Relaxed structures: Sc3CuO

In Sc3CuO, every Sc atom was replaced by Y or In. Each began in the structure of Sc3CuO, and the atoms and the lattice relaxed within its symmetry.

Sc3CuO (P4/mbm), unstable to distortion according to a learned potential, relaxed in PBEsol (VASP):
{"group": "P4/mbm", "cell": {"a": 5.98, "c": 4.393}, "sites": [["Cu", "2d", 0, 0.5, 0], ["O", "2b", 0, 0, 0.5], ["Sc", "2a", 0, 0, 0], ["Sc", "4h", 0.1957, 0.6957, 0.5]]}

Sc3CuO (P4/mbm), unstable to distortion according to a learned potential, relaxed in LDA (our DFT code):
{"group": "P4/mbm", "cell": {"a": 5.9, "c": 4.327}, "sites": [["Cu", "2d", 0, 0.5, 0], ["O", "2b", 0, 0, 0.5], ["Sc", "2a", 0, 0, 0], ["Sc", "4h", 0.1956, 0.6956, 0.5]]}

Sc3CuO (P4/mbm), unstable to distortion according to a learned potential, relaxed in r2SCAN+D3(BJ) (our DFT code):
{"group": "P4/mbm", "cell": {"a": 6.002, "c": 4.378}, "sites": [["Cu", "2d", 0, 0.5, 0], ["O", "2b", 0, 0, 0.5], ["Sc", "2a", 0, 0, 0], ["Sc", "4h", 0.1979, 0.6979, 0.5]]}

Y3CuO (P4/mbm), unstable to distortion according to a learned potential, relaxed in PBEsol (VASP):
{"group": "P4/mbm", "cell": {"a": 6.433, "c": 4.763}, "sites": [["Cu", "2d", 0, 0.5, 0], ["O", "2b", 0, 0, 0.5], ["Y", "2a", 0, 0, 0], ["Y", "4h", 0.1876, 0.6876, 0.5]]}

Y3CuO (P4/mbm), unstable to distortion according to a learned potential, relaxed in LDA (our DFT code):
{"group": "P4/mbm", "cell": {"a": 6.364, "c": 4.702}, "sites": [["Cu", "2d", 0, 0.5, 0], ["O", "2b", 0, 0, 0.5], ["Y", "2a", 0, 0, 0], ["Y", "4h", 0.1872, 0.6872, 0.5]]}

Y3CuO (P4/mbm), unstable to distortion according to a learned potential, relaxed in r2SCAN+D3(BJ) (our DFT code):
{"group": "P4/mbm", "cell": {"a": 6.483, "c": 4.776}, "sites": [["Cu", "2d", 0, 0.5, 0], ["O", "2b", 0, 0, 0.5], ["Y", "2a", 0, 0, 0], ["Y", "4h", 0.1883, 0.6883, 0.5]]}

In3CuO (P4/mbm), unstable to distortion according to a learned potential, relaxed in PBEsol (VASP):
{"group": "P4/mbm", "cell": {"a": 6.266, "c": 4.845}, "sites": [["Cu", "2d", 0, 0.5, 0], ["In", "2a", 0, 0, 0], ["In", "4h", 0.1618, 0.6618, 0.5], ["O", "2b", 0, 0, 0.5]]}

In3CuO (P4/mbm), unstable to distortion according to a learned potential, relaxed in LDA (our DFT code):
{"group": "P4/mbm", "cell": {"a": 6.188, "c": 4.775}, "sites": [["Cu", "2d", 0, 0.5, 0], ["In", "2a", 0, 0, 0], ["In", "4h", 0.1609, 0.6609, 0.5], ["O", "2b", 0, 0, 0.5]]}

In3CuO (P4/mbm), unstable to distortion according to a learned potential, relaxed in r2SCAN+D3(BJ) (our DFT code):
{"group": "P4/mbm", "cell": {"a": 6.232, "c": 4.873}, "sites": [["Cu", "2d", 0, 0.5, 0], ["In", "2a", 0, 0, 0], ["In", "4h", 0.1607, 0.6607, 0.5], ["O", "2b", 0, 0, 0.5]]}

In3CuO (P4/mbm), held on the lattice of Sc3CuO, relaxed in r2SCAN (VASP):
{"group": "P4/mbm", "cell": {"a": 6.05, "c": 4.42}, "sites": [["Cu", "2d", 0, 0.5, 0], ["In", "2a", 0, 0, 0], ["In", "4h", 0.1628, 0.6628, 0.5], ["O", "2b", 0, 0, 0.5]]}

In3CuO (P4/mbm), held on the lattice of Sc3CuO, relaxed in PBEsol (VASP):
{"group": "P4/mbm", "cell": {"a": 5.98, "c": 4.393}, "sites": [["Cu", "2d", 0, 0.5, 0], ["In", "2a", 0, 0, 0], ["In", "4h", 0.1633, 0.6633, 0.5], ["O", "2b", 0, 0, 0.5]]}

In3CuO (P4/mbm), held on the lattice of Sc3CuO, relaxed in LDA (our DFT code):
{"group": "P4/mbm", "cell": {"a": 5.9, "c": 4.327}, "sites": [["Cu", "2d", 0, 0.5, 0], ["In", "2a", 0, 0, 0], ["In", "4h", 0.1628, 0.6628, 0.5], ["O", "2b", 0, 0, 0.5]]}

In3CuO (P4/mbm), held on the lattice of Sc3CuO, relaxed in r2SCAN+D3(BJ) (our DFT code):
{"group": "P4/mbm", "cell": {"a": 6.001, "c": 4.378}, "sites": [["Cu", "2d", 0, 0.5, 0], ["In", "2a", 0, 0, 0], ["In", "4h", 0.1633, 0.6633, 0.5], ["O", "2b", 0, 0, 0.5]]}
